Crystal record: TbCrC4 (Pbam)

The starting structure is that of HoRhB4 (Pbam), with Ho replaced by Tb, Rh replaced by Cr, and B replaced by C.

VASP relaxed the atoms and the lattice in PBE, with PBE PAW potentials (C, Cr_pv, Tb_3), a 520 eV cutoff, Gaussian smearing of 0.1 eV and 4×3×9 k-points along the computed cell's own vectors. The spins are collinear and spin–orbit coupling is left out, so no moment has an orbital part. An atom's moment is the part within a sphere round it, so the atoms' moments needn't add up to the cell's. In a test, such moments on V to Ni lay typically 0.2 to 0.4 μB from measured ordered moments. In a test, a search of spin orders like the one below ended with antiparallel spins for three in four known antiferromagnets, and with parallel ones for seven in eight ferromagnets.

Computing times, on virtual CPUs of a shared Intel Xeon server
Method | k-points | Work | Runs | Total CPU time
PBE (VASP) | 4×3×9 | 1 cell of 24 atoms, relaxed | 15 | 5.8 h
A total includes any relaxation, mostly from another method's geometry, and further runs for band edges, spin states, other properties or references, whose cells and meshes can differ.

A machine-learned potential finds that the relaxed structure, once disturbed, distorts and gains about 181 meV per atom or more. The atoms moved far, or the cell changed much in shape, as it relaxed. So its bonds may not be those of the starting structure. The 4f electrons of Tb are frozen in the core, as in Tb³⁺, so no computed moment includes theirs. By Hund's rules the free ion has 9 μB, from spin and orbit together, and a crystal's field can lower that. The PBE formation energy is against the pure elements, each relaxed by the same method, and has no fitted corrections. In a test on known compounds, such values lay typically 0.05 eV per atom from measured enthalpies, and over 0.18 in one case of ten.

The crystal is orthorhombic (Pbam). Its 24-atom cell in POSCAR format:
TbCrC4
1.0
7.468 0 0
0 9.973 0
0 0 3.0667
C Cr Tb
16 4 4
Direct
0.16 0.0435 0
0.84 0.9565 0
0.34 0.5435 0
0.66 0.4565 0
0.1863 0.448 0
0.8137 0.552 0
0.3137 0.948 0
0.6863 0.052 0
0.1205 0.1841 0
0.8795 0.8159 0
0.3795 0.6841 0
0.6205 0.3159 0
0.2384 0.3021 0
0.7616 0.6979 0
0.2616 0.8021 0
0.7384 0.1979 0
0.3867 0.4053 0.5
0.6133 0.5947 0.5
0.1133 0.9053 0.5
0.8867 0.0947 0.5
0.4368 0.1426 0.5
0.5632 0.8574 0.5
0.0632 0.6426 0.5
0.9368 0.3574 0.5

Spin moments in μB, without the 4f electrons of Tb, in the same order of atoms:
PBE: −0.03 −0.03 −0.03 −0.03 −0.01 −0.01 −0.01 −0.01 0.00 0.00 0.00 0.00 −0.01 −0.01 −0.01 −0.01 0.79 0.79 0.79 0.79 −0.06 −0.06 −0.06 −0.06

Property | Method and value
Net spin moment of the 24-atom cell, without the 4f electrons of Tb | PBE gives 2.65 μB
Formation energy | PBE gives 0.460 eV/atom
Volume | PBE gives 9.52 Å³ per atom

In PBE the state given has parallel spins, and no gap or one of under 0.1 eV. Its spins started with sizes of 3 μB on Cr. The crystal was first relaxed from a start with parallel spins, and two other patterns of signs were then tried at that geometry. The first state is the one given. The nearest other had antiparallel spins that cancel, and lay 12 meV per atom of Cr above it. An order that wasn't tried may lie lower. The relaxation kept the symmetry of the atoms and their starting spins. Any distortions of under 0.02 Å were then averaged out.

As the formation energy is positive, the crystal is unstable against its elements in this method.